Relaxed structures: In3Ga3P4As2

In In3Ga3P4As2, one As atom in 6 (next to 4 In) was replaced by S, Se or Sb. All runs used one cell of 36 atoms, in which the atoms and the lattice relaxed.

In3Ga3P4As2 (P3m1), relaxed in PBE (VASP):
{"group": "P3m1", "cell": {"a": 4.094, "c": 20.327}, "sites": [["As", "1a", 0, 0, 0.3024], ["As", "1b", "1/3", "2/3", 0.1187], ["Ga", "1a", 0, 0, 0.8247], ["Ga", "1b", "1/3", "2/3", 0.3432], ["Ga", "1b", "1/3", "2/3", 0.67], ["In", "1a", 0, 0, 0.1711], ["In", "1a", 0, 0, 0.5066], ["In", "1b", "1/3", "2/3", 0.988], ["P", "1a", 0, 0, 0.6337], ["P", "1a", 0, 0, 0.9424], ["P", "1b", "1/3", "2/3", 0.4608], ["P", "1b", "1/3", "2/3", 0.7883]]}

S substituting for As (next to 4 In) in In3Ga3P4As2 (P3m1), 1 in 6, spin-polarized, relaxed in PBE (VASP):
{"group": "P31m", "cell": {"a": 7.088, "c": 20.346}, "sites": [["As", "2b", "1/3", "2/3", 0.1182], ["As", "3c", 0, 0.3314, 0.3037], ["Ga", "1a", 0, 0, 0.3451], ["Ga", "1a", 0, 0, 0.6697], ["Ga", "2b", "1/3", "2/3", 0.3434], ["Ga", "2b", "1/3", "2/3", 0.6698], ["Ga", "3c", 0, 0.3337, 0.8231], ["In", "1a", 0, 0, 0.9849], ["In", "2b", "1/3", "2/3", 0.9866], ["In", "3c", 0, 0.3318, 0.173], ["In", "3c", 0, 0.3341, 0.5071], ["P", "1a", 0, 0, 0.4617], ["P", "1a", 0, 0, 0.7886], ["P", "2b", "1/3", "2/3", 0.4604], ["P", "2b", "1/3", "2/3", 0.7883], ["P", "3c", 0, 0.3337, 0.6341], ["P", "3c", 0, 0.3345, 0.9417], ["S", "1a", 0, 0, 0.1185]]}

Se substituting for As (next to 4 In) in In3Ga3P4As2 (P3m1), 1 in 6, relaxed in PBE (VASP):
{"group": "P31m", "cell": {"a": 7.104, "c": 20.403}, "sites": [["As", "2b", "1/3", "2/3", 0.118], ["As", "3c", 0, 0.3326, 0.3049], ["Ga", "1a", 0, 0, 0.3451], ["Ga", "1a", 0, 0, 0.6697], ["Ga", "2b", "1/3", "2/3", 0.3448], ["Ga", "2b", "1/3", "2/3", 0.6693], ["Ga", "3c", 0, 0.3343, 0.8221], ["In", "1a", 0, 0, 0.9802], ["In", "2b", "1/3", "2/3", 0.9864], ["In", "3c", 0, 0.3334, 0.5076], ["In", "3c", 0, 0.3419, 0.1749], ["P", "1a", 0, 0, 0.4617], ["P", "1a", 0, 0, 0.7882], ["P", "2b", "1/3", "2/3", 0.4615], ["P", "2b", "1/3", "2/3", 0.7875], ["P", "3c", 0, 0.3333, 0.6341], ["P", "3c", 0, 0.3366, 0.9407], ["Se", "1a", 0, 0, 0.1174]]}

Sb substituting for As (next to 4 In) in In3Ga3P4As2 (P3m1), 1 in 6, relaxed in PBE (VASP):
{"group": "P31m", "cell": {"a": 7.121, "c": 20.438}, "sites": [["As", "2b", "1/3", "2/3", 0.1178], ["As", "3c", 0, 0.3363, 0.305], ["Ga", "1a", 0, 0, 0.3435], ["Ga", "1a", 0, 0, 0.67], ["Ga", "2b", "1/3", "2/3", 0.3464], ["Ga", "2b", "1/3", "2/3", 0.6691], ["Ga", "3c", 0, 0.3351, 0.822], ["In", "1a", 0, 0, 0.9803], ["In", "2b", "1/3", "2/3", 0.9862], ["In", "3c", 0, 0.332, 0.5078], ["In", "3c", 0, 0.3496, 0.175], ["P", "1a", 0, 0, 0.4608], ["P", "1a", 0, 0, 0.7881], ["P", "2b", "1/3", "2/3", 0.463], ["P", "2b", "1/3", "2/3", 0.7869], ["P", "3c", 0, 0.3327, 0.634], ["P", "3c", 0, 0.3364, 0.9398], ["Sb", "1a", 0, 0, 0.1179]]}
